Crystal record: AcInTe2 (P21/m)

AcInTe2 was built from AcGaTe2 (P21/m) by replacing Ga by In.

r2SCAN: meta-GGA DFT (our DFT code), gave the structure
HSE06: hybrid DFT (VASP), at the r2SCAN geometry
PBEsol: plane-wave DFT (our DFT code), relaxed for itself
PBEsol+SOC: plane-wave DFT (VASP), at the r2SCAN geometry

Computing times, on virtual CPUs of a shared Intel Xeon server
Method | k-points | One run
r2SCAN (our DFT code) | 4×5×3 | 1.8 min on 1 CPU
PBEsol (our DFT code) | 4×5×3 | 2 min on 1 CPU
PBEsol+SOC (VASP) | 4×5×3 | not given
TPSS (VASP) | 4×5×3 | not given
PBE0 (VASP) | 2×3×2 | not given
HSE06 (VASP) | 2×3×2 | not given
One run is the wall time to compute the 8-atom cell from scratch, at fixed geometry with those k-points, plus any analysis of its bands, orbitals and charges, which differs between methods.

data_AcInTe2
_symmetry_space_group_name_H-M 'P21/m'
_symmetry_Int_Tables_number 11
_cell_length_a 6.603
_cell_length_b 4.834
_cell_length_c 9.16
_cell_angle_alpha 90
_cell_angle_beta 110.12
_cell_angle_gamma 90
loop_
_atom_site_label
_atom_site_fract_x
_atom_site_fract_y
_atom_site_fract_z
In1 0.2298 0.75 0.1834
Te1 0.2367 0.25 0.9302
Te2 0.2098 0.25 0.4255
Ac1 0.6496 0.25 0.2965

Property | Method and value
Band gap (eV) | r2SCAN gives 1.55, HSE06 gives 1.73, PBEsol gives 1.16, PBEsol+SOC gives 1.15
Formation energy (eV/atom) | r2SCAN gives −1.325, PBEsol gives −1.099
Volume per atom (Å³) | r2SCAN gives 34.32, PBEsol gives 32.53
Mean static permittivity | r2SCAN gives 26.6, PBEsol gives 27.2
Bulk modulus (GPa) | PBEsol gives 47
Harmonic-mean electron mass (m_e) | r2SCAN gives 0.380, PBEsol gives 0.345
Harmonic-mean hole mass (m_e) | r2SCAN gives 0.34, PBEsol gives 0.28
Long-wavelength refractive index | r2SCAN gives 3.42, PBEsol gives 3.81
Shear modulus (GPa) | PBEsol gives 26

In r2SCAN the valence edge is mainly Te p and In s. PBE0 typically makes a semiconductor's gap 0.5 eV too wide. The hybrid PBE0 in the program VASP disagrees on the band gap, giving 2.40 eV.

At 0 K, r2SCAN finds no imaginary vibration at the zone centre.